Ca2ZnWO6 (I4/m)

Ca2ZnWO6 was modelled from Sr2ZnWO6 (I4/m) by replacing Sr by Ca.

How was it computed?
Structure relaxed by r2SCAN in our DFT code. Relaxed separately: the hybrid HSE06 (our DFT code) and PBEsol (our DFT code).

Computing times, on virtual CPUs of a shared AMD EPYC server
Method | k-points | One run
r2SCAN (our DFT code) | 6×6×6 | 33 s on 1 CPU
PBEsol (our DFT code) | 6×6×6 | 20 s on 1 CPU
r2SCAN (our DFT code, second run) | 6×6×6 | 21 s on 1 CPU
HSE06 (our DFT code) | 3×3×3 | 26 s on 1 CPU
HISS+SOC (our DFT code) | 3×3×3 | 94 s on 2 CPUs
One run is the wall time to compute the 10-atom cell from scratch, at fixed geometry with those k-points, plus any analysis of its bands, orbitals and charges, which differs between methods. Semilocal runs correct the energies, forces and stresses of HSE06 (our DFT code) and HISS+SOC (our DFT code) for a coarse k-mesh, and a single run's time leaves them out.

A machine-learned potential finds that this structure, once disturbed, distorts and gains at least 46 meV per atom. Spin-orbit coupling is left out of the properties listed below, though the crystal holds W. The HSE06 k-mesh is coarse, which can put its gap about 0.05 eV off.

What does the calculation predict?
Band gap (eV): r2SCAN gives 3.40, HSE06 gives 4.72, PBEsol gives 2.99
Formation energy (eV/atom): r2SCAN gives −2.666, HSE06 gives −2.466, PBEsol gives −2.500
Volume per atom (Å³): r2SCAN gives 11.71, HSE06 gives 11.76, PBEsol gives 11.62
Mean static permittivity: r2SCAN gives 52.8, PBEsol gives 74.1
Harmonic-mean hole mass (m_e): r2SCAN gives 0.74
Mean electronic permittivity: r2SCAN gives 4.49, PBEsol gives 4.97

In r2SCAN the valence edge is mainly O p and Zn d; the conduction edge is mainly W d. In VASP, PBEsol gives a mean static permittivity of 65.9 (while in our DFT code it gives 74.1).

What is known of its stability?
At 0 K, r2SCAN finds it unstable, with imaginary vibration at the zone centre (down to 139i cm⁻¹).

Where are the atoms?
Tetragonal, I4/m (No. 87), with a = 5.456 Å, c = 7.869 Å
O 4e (0, 0, 0.257), 8h (0.194, 0.329, 0)
Zn 2a (0, 0, 0)
Ca 4d (0, 1/2, 1/4)
W 2b (0, 0, 1/2)

Ca has 8 O at 2.42 to 2.73 Å; Zn has 6 O at 2.02 to 2.08 Å; W has 6 O at 1.91 Å.